Monoclinic AlGaB3N2P3 from first principles

AlGaB3N2P3 was built from Al2B3N2P3 (Cm; itself made from BP by substitution) by replacing 50% of the Al by Ga in an ordered pattern.

Structure relaxed by LDA in the program VASP. Relaxed separately: the machine-learned potential MACE-MPA-0.

Computing times, on virtual CPUs of a shared server
Method | k-points | One run
LDA (VASP) | 11×8×11 | 3 min on 8 CPUs
r2SCAN (VASP) | 11×8×11 | 5.8 min on 16 CPUs
MACE-MPA-0 | n/a | under 1 s on 1 CPU
One run is the wall time to compute the 10-atom cell from scratch, at fixed geometry with those k-points, plus any analysis of its bands, orbitals and charges, which differs between methods.

The density of states is a broadened average over interpolated bands, and can be 20% or more from the value at the Fermi level itself. The formation energy's elemental references include orthorhombic P.

The crystal is monoclinic (Cm). Its primitive cell in POSCAR format:
AlGaB3N2P3
1.0
3.015 0 0
0 -4.1346 0.0309
-1.5075 -2.2065 -9.4138
B N Ga Al P
3 2 1 1 3
Direct
0.5915 0.4364 0.1831
0.1651 0.7739 0.3303
0.4584 0.594 0.9169
0.5218 0.3165 0.0436
0.0979 0.6308 0.1958
0.0181 0.0198 0.0361
0.7914 0.068 0.5828
0.671 0.0557 0.3421
0.2692 0.5492 0.5384
0.9155 0.8059 0.8309

At 0 K, MACE-MPA-0 finds it unstable, with imaginary vibration in a supercell of 80 atoms (down to 101i cm⁻¹).

Property | Method and value
Formation energy (eV/atom) | LDA gives −0.377, MACE-MPA-0 gives −0.223
Volume per atom (Å³) | LDA gives 11.76, MACE-MPA-0 gives 12.64
Bulk modulus (GPa) | MACE-MPA-0 gives 85
Density of states within 0.4 eV of E_F (states/eV per atom) | LDA gives 0.12

It has no band gap in LDA.